Relaxed structures: Li2Ta2Se3S

In Li2Ta2Se3S, one Se atom in 12 (site 3 of 3) was replaced by P, Cl or As. All runs used one cell of 32 atoms, in which the atoms and the lattice relaxed.

Li2Ta2Se3S (P3m1), relaxed in r2SCAN (our DFT code):
{"group": "P3m1", "cell": {"a": 3.459, "c": 13.447}, "sites": [["Li", "1a", 0, 0, 0.4904], ["Li", "1a", 0, 0, 0.9993], ["S", "1c", "2/3", "1/3", 0.1193], ["Se", "1b", "1/3", "2/3", 0.6184], ["Se", "1b", "1/3", "2/3", 0.8672], ["Se", "1c", "2/3", "1/3", 0.3579], ["Ta", "1a", 0, 0, 0.233], ["Ta", "1a", 0, 0, 0.743]]}

Li2Ta2Se3S (P3m1), relaxed in r2SCAN+D3(BJ) (our DFT code):
{"group": "P3m1", "cell": {"a": 3.437, "c": 13.289}, "sites": [["Li", "1c", "2/3", "1/3", 0.0009], ["Li", "1c", "2/3", "1/3", 0.5099], ["S", "1b", "1/3", "2/3", 0.8821], ["Se", "1a", 0, 0, 0.1312], ["Se", "1a", 0, 0, 0.383], ["Se", "1b", "1/3", "2/3", 0.6405], ["Ta", "1c", "2/3", "1/3", 0.257], ["Ta", "1c", "2/3", "1/3", 0.7669]]}

P substituting for Se (site 3 of 3) in Li2Ta2Se3S (P3m1), 1 in 12, relaxed in r2SCAN (our DFT code):
{"group": "P3m1", "cell": {"a": 6.932, "c": 13.367}, "sites": [["Li", "1c", "2/3", "1/3", 0.002], ["Li", "1c", "2/3", "1/3", 0.4901], ["Li", "3d", 0.1565, 0.313, 0.4828], ["Li", "3d", 0.1673, 0.3345, 0.0004], ["P", "1a", 0, 0, 0.3512], ["S", "1a", 0, 0, 0.1185], ["S", "3d", 0.5004, 0.0007, 0.1221], ["Se", "1b", "1/3", "2/3", 0.6172], ["Se", "1b", "1/3", "2/3", 0.8681], ["Se", "3d", 0.3327, 0.1664, 0.619], ["Se", "3d", 0.3334, 0.1667, 0.8675], ["Se", "3d", 0.5001, 0.0003, 0.3593], ["Ta", "1c", "2/3", "1/3", 0.2345], ["Ta", "1c", "2/3", "1/3", 0.7431], ["Ta", "3d", 0.1632, 0.3263, 0.2358], ["Ta", "3d", 0.1676, 0.3352, 0.743]]}

P substituting for Se (site 3 of 3) in Li2Ta2Se3S (P3m1), 1 in 12, relaxed in PBEsol (our DFT code):
{"group": "P3m1", "cell": {"a": 6.857, "c": 13.282}, "sites": [["Li", "1c", "2/3", "1/3", 0.0024], ["Li", "1c", "2/3", "1/3", 0.4898], ["Li", "3d", 0.1564, 0.3128, 0.4827], ["Li", "3d", 0.1673, 0.3346, 0.0009], ["P", "1a", 0, 0, 0.3521], ["S", "1a", 0, 0, 0.1183], ["S", "3d", 0.5003, 0.0006, 0.1215], ["Se", "1b", "1/3", "2/3", 0.6167], ["Se", "1b", "1/3", "2/3", 0.8686], ["Se", "3d", 0.3329, 0.1664, 0.6183], ["Se", "3d", 0.3334, 0.1667, 0.8684], ["Se", "3d", 0.5001, 0.0003, 0.3596], ["Ta", "1c", "2/3", "1/3", 0.2341], ["Ta", "1c", "2/3", "1/3", 0.7432], ["Ta", "3d", 0.1637, 0.3275, 0.2352], ["Ta", "3d", 0.1671, 0.3343, 0.7431]]}

P substituting for Se (site 3 of 3) in Li2Ta2Se3S (P3m1), 1 in 12, relaxed in r2SCAN+D3(BJ) (our DFT code):
{"group": "P3m1", "cell": {"a": 6.888, "c": 13.208}, "sites": [["Li", "1c", "2/3", "1/3", 0.0018], ["Li", "1c", "2/3", "1/3", 0.4897], ["Li", "3d", 0.1569, 0.3138, 0.4833], ["Li", "3d", 0.1674, 0.3349, 0.0003], ["P", "1a", 0, 0, 0.3526], ["S", "1a", 0, 0, 0.1171], ["S", "3d", 0.5003, 0.0007, 0.1207], ["Se", "1b", "1/3", "2/3", 0.6158], ["Se", "1b", "1/3", "2/3", 0.8693], ["Se", "3d", 0.3329, 0.1665, 0.6173], ["Se", "3d", 0.3334, 0.1667, 0.8692], ["Se", "3d", 0.5001, 0.0001, 0.3608], ["Ta", "1c", "2/3", "1/3", 0.2345], ["Ta", "1c", "2/3", "1/3", 0.7431], ["Ta", "3d", 0.1633, 0.3266, 0.2357], ["Ta", "3d", 0.1671, 0.3342, 0.7429]]}

Cl substituting for Se (site 3 of 3) in Li2Ta2Se3S (P3m1), 1 in 12, relaxed in r2SCAN (our DFT code):
{"group": "P3m1", "cell": {"a": 6.88, "c": 13.549}, "sites": [["Cl", "1a", 0, 0, 0.3581], ["Li", "1c", "2/3", "1/3", 0.4918], ["Li", "1c", "2/3", "1/3", 0.9975], ["Li", "3d", 0.1664, 0.3327, 0.9975], ["Li", "3d", 0.1707, 0.3415, 0.4956], ["S", "1a", 0, 0, 0.1191], ["S", "3d", 0.0023, 0.5011, 0.1187], ["Se", "1b", "1/3", "2/3", 0.6194], ["Se", "1b", "1/3", "2/3", 0.8668], ["Se", "3d", 0.0001, 0.5, 0.3579], ["Se", "3d", 0.3326, 0.1663, 0.6179], ["Se", "3d", 0.3335, 0.1668, 0.8671], ["Ta", "1c", "2/3", "1/3", 0.2325], ["Ta", "1c", "2/3", "1/3", 0.7426], ["Ta", "3d", 0.1659, 0.3318, 0.743], ["Ta", "3d", 0.1663, 0.3326, 0.231]]}

Cl substituting for Se (site 3 of 3) in Li2Ta2Se3S (P3m1), 1 in 12, relaxed in PBEsol (our DFT code):
{"group": "P3m1", "cell": {"a": 6.797, "c": 13.516}, "sites": [["Cl", "1a", 0, 0, 0.3538], ["Li", "1c", "2/3", "1/3", 0.4919], ["Li", "1c", "2/3", "1/3", 0.9985], ["Li", "3d", 0.1668, 0.3335, 0.9977], ["Li", "3d", 0.1706, 0.3412, 0.496], ["S", "1a", 0, 0, 0.1174], ["S", "3d", 0.0024, 0.5012, 0.1187], ["Se", "1b", "1/3", "2/3", 0.6195], ["Se", "1b", "1/3", "2/3", 0.8674], ["Se", "3d", 0.0002, 0.5001, 0.358], ["Se", "3d", 0.3327, 0.1663, 0.6179], ["Se", "3d", 0.3337, 0.1669, 0.8679], ["Ta", "1c", "2/3", "1/3", 0.2321], ["Ta", "1c", "2/3", "1/3", 0.743], ["Ta", "3d", 0.1655, 0.331, 0.2308], ["Ta", "3d", 0.1657, 0.3314, 0.7433]]}

Cl substituting for Se (site 3 of 3) in Li2Ta2Se3S (P3m1), 1 in 12, relaxed in r2SCAN+D3(BJ) (our DFT code):
{"group": "P3m1", "cell": {"a": 6.836, "c": 13.377}, "sites": [["Cl", "1a", 0, 0, 0.3619], ["Li", "1c", "2/3", "1/3", 0.491], ["Li", "1c", "2/3", "1/3", 0.9983], ["Li", "3d", 0.1666, 0.3331, 0.9975], ["Li", "3d", 0.17, 0.3399, 0.4943], ["S", "1a", 0, 0, 0.1168], ["S", "3d", 0.003, 0.5015, 0.1178], ["Se", "1b", "1/3", "2/3", 0.6177], ["Se", "1b", "1/3", "2/3", 0.8683], ["Se", "3d", 0.0002, 0.5001, 0.3595], ["Se", "3d", 0.3326, 0.1663, 0.6163], ["Se", "3d", 0.3337, 0.1668, 0.8687], ["Ta", "1c", "2/3", "1/3", 0.2327], ["Ta", "1c", "2/3", "1/3", 0.7426], ["Ta", "3d", 0.1648, 0.3296, 0.2313], ["Ta", "3d", 0.1658, 0.3317, 0.743]]}

Cl substituting for Se (site 3 of 3) in Li2Ta2Se3S (P3m1), 1 in 12, relaxed in HSE06 (VASP):
{"group": "P3m1", "cell": {"a": 6.828, "c": 13.543}, "sites": [["Cl", "1a", 0, 0, 0.3564], ["Li", "1c", "2/3", "1/3", 0.4905], ["Li", "1c", "2/3", "1/3", 0.9989], ["Li", "3d", 0.1666, 0.3331, 0.9977], ["Li", "3d", 0.1709, 0.3417, 0.4969], ["S", "1a", 0, 0, 0.1169], ["S", "3d", 0.0028, 0.5014, 0.1193], ["Se", "1b", "1/3", "2/3", 0.62], ["Se", "1b", "1/3", "2/3", 0.8664], ["Se", "3d", 0.0007, 0.5003, 0.3571], ["Se", "3d", 0.3329, 0.1665, 0.6183], ["Se", "3d", 0.3337, 0.1669, 0.8669], ["Ta", "1c", "2/3", "1/3", 0.2326], ["Ta", "1c", "2/3", "1/3", 0.7427], ["Ta", "3d", 0.164, 0.3279, 0.2308], ["Ta", "3d", 0.1655, 0.3311, 0.743]]}

As substituting for Se (site 3 of 3) in Li2Ta2Se3S (P3m1), 1 in 12, relaxed in r2SCAN (our DFT code):
{"group": "P3m1", "cell": {"a": 6.944, "c": 13.402}, "sites": [["As", "1a", 0, 0, 0.3572], ["Li", "1c", "2/3", "1/3", 0.0013], ["Li", "1c", "2/3", "1/3", 0.4888], ["Li", "3d", 0.1617, 0.3234, 0.4863], ["Li", "3d", 0.1668, 0.3337, 0.0001], ["S", "1a", 0, 0, 0.1192], ["S", "3d", 0.5006, 0.0011, 0.1205], ["Se", "1b", "1/3", "2/3", 0.6185], ["Se", "1b", "1/3", "2/3", 0.8677], ["Se", "3d", 0.0002, 0.5001, 0.3572], ["Se", "3d", 0.3331, 0.1666, 0.8675], ["Se", "3d", 0.3338, 0.1669, 0.6197], ["Ta", "1c", "2/3", "1/3", 0.233], ["Ta", "1c", "2/3", "1/3", 0.7438], ["Ta", "3d", 0.165, 0.3299, 0.2337], ["Ta", "3d", 0.1671, 0.3341, 0.7433]]}

As substituting for Se (site 3 of 3) in Li2Ta2Se3S (P3m1), 1 in 12, relaxed in PBEsol (our DFT code):
{"group": "P3m1", "cell": {"a": 6.868, "c": 13.321}, "sites": [["As", "1a", 0, 0, 0.3582], ["Li", "1c", "2/3", "1/3", 0.0017], ["Li", "1c", "2/3", "1/3", 0.4883], ["Li", "3d", 0.1622, 0.3244, 0.4863], ["Li", "3d", 0.1668, 0.3337, 0.0006], ["S", "1a", 0, 0, 0.1188], ["S", "3d", 0.5005, 0.001, 0.1198], ["Se", "1b", "1/3", "2/3", 0.6182], ["Se", "1b", "1/3", "2/3", 0.8682], ["Se", "3d", 0.0004, 0.5002, 0.3574], ["Se", "3d", 0.3331, 0.1665, 0.8685], ["Se", "3d", 0.334, 0.167, 0.6191], ["Ta", "1c", "2/3", "1/3", 0.2326], ["Ta", "1c", "2/3", "1/3", 0.744], ["Ta", "3d", 0.1653, 0.3306, 0.233], ["Ta", "3d", 0.1667, 0.3334, 0.7435]]}

As substituting for Se (site 3 of 3) in Li2Ta2Se3S (P3m1), 1 in 12, relaxed in r2SCAN+D3(BJ) (our DFT code):
{"group": "P3m1", "cell": {"a": 6.9, "c": 13.24}, "sites": [["As", "1a", 0, 0, 0.3587], ["Li", "1c", "2/3", "1/3", 0.001], ["Li", "1c", "2/3", "1/3", 0.4885], ["Li", "3d", 0.1623, 0.3245, 0.4865], ["Li", "3d", 0.167, 0.3339, 0.9999], ["S", "1a", 0, 0, 0.1178], ["S", "3d", 0.5006, 0.0011, 0.1191], ["Se", "1b", "1/3", "2/3", 0.6171], ["Se", "1b", "1/3", "2/3", 0.869], ["Se", "3d", 0.0003, 0.5002, 0.3588], ["Se", "3d", 0.3331, 0.1666, 0.8692], ["Se", "3d", 0.3339, 0.167, 0.618], ["Ta", "1c", "2/3", "1/3", 0.2331], ["Ta", "1c", "2/3", "1/3", 0.7438], ["Ta", "3d", 0.1651, 0.3301, 0.2336], ["Ta", "3d", 0.1667, 0.3335, 0.7433]]}

As substituting for Se (site 3 of 3) in Li2Ta2Se3S (P3m1), 1 in 12, relaxed in HSE06 (VASP):
{"group": "P3m1", "cell": {"a": 6.897, "c": 13.367}, "sites": [["As", "1a", 0, 0, 0.3575], ["Li", "1c", "2/3", "1/3", 0.0011], ["Li", "1c", "2/3", "1/3", 0.4887], ["Li", "3d", 0.1618, 0.3236, 0.4861], ["Li", "3d", 0.1669, 0.3337, 0.0001], ["S", "1a", 0, 0, 0.1192], ["S", "3d", 0.5005, 0.001, 0.1206], ["Se", "1b", "1/3", "2/3", 0.6187], ["Se", "1b", "1/3", "2/3", 0.8677], ["Se", "3d", 0.0003, 0.5002, 0.3569], ["Se", "3d", 0.3331, 0.1665, 0.8676], ["Se", "3d", 0.3338, 0.1669, 0.6199], ["Ta", "1c", "2/3", "1/3", 0.233], ["Ta", "1c", "2/3", "1/3", 0.7439], ["Ta", "3d", 0.1648, 0.3296, 0.2335], ["Ta", "3d", 0.1671, 0.3342, 0.7435]]}
